Computed properties of Al2TaVO8 (P2)

Al2TaVO8 was modelled from Sc2TaNbO8 (P2; itself made from LuTaO4 by substitution) by replacing Sc by Al, then replacing Nb by V.

Method
VASP relaxed the cell in r2SCAN, with PBE PAW potentials (O, Al, V_sv, Ta_pv), a 520 eV cutoff, Gaussian smearing of 0.02 eV. A copy was also relaxed with PBEsol (VASP) and the machine-learned potential PET-OMAD-S.

Computing times, on virtual CPUs of a shared server
Method | k-points | Work | Runs | Total CPU time
r2SCAN (VASP) | 6×5×6 | 6 cells of 12 atoms, relaxed | 52 | 2.2 h
PBEsol (VASP) | 6×5×6 | 6 cells of 12 atoms, relaxed | 59 | 98 min
r2SCAN+rVV10 (VASP) | 6×5×6 | 6 cells of 12 atoms, fixed geometry | 30 | 96 min
PET-OMAD-S | n/a | 6 cells of 12 atoms, relaxed, some with phonons and elastic constants | 267 | 2.4 min
This crystal was computed as one of a series. A total includes any relaxation, mostly from another method's geometry, and further runs for band edges, spin states, other properties or references, whose cells and meshes can differ.

Properties
Band gap (eV): r2SCAN gives 1.98, PBEsol gives 1.70
Formation energy (eV/atom): r2SCAN gives −3.035, PBEsol gives −2.838
Volume per atom (Å³): r2SCAN gives 9.62, PBEsol gives 9.63, PET-OMAD-S gives 9.62
Bulk modulus (GPa): PET-OMAD-S gives 215
Harmonic-mean electron mass (m_e): r2SCAN gives 3.231, PBEsol gives 2.864

In r2SCAN the gap is indirect; the valence edge is mainly O p; the conduction edge is mainly V d.

Stability
At 0 K, PET-OMAD-S finds no imaginary vibration at the zone centre.

Structure
The crystal is monoclinic (P2). Its primitive cell in POSCAR format:
Al2TaVO8
1.0
-0.039 0 -4.4341
0 5.4249 0
4.8001 0 -0.0668
O Al V Ta
8 2 1 1
Direct
0.7289 0.375 0.6761
0.2711 0.375 0.3239
0.2651 0.6166 0.8388
0.7349 0.6166 0.1612
0.2159 0.8907 0.3271
0.7841 0.8907 0.6729
0.7607 0.1235 0.1644
0.2393 0.1235 0.8356
0 0.1558 0.5
0 0.8393 0
0.5 0.3193 0
0.5 0.6742 0.5

Ta has 6 O at 1.91 to 2.10 Å; Al has 6 O at 1.85 to 2.03 Å; V has 6 O at 1.76 to 2.07 Å.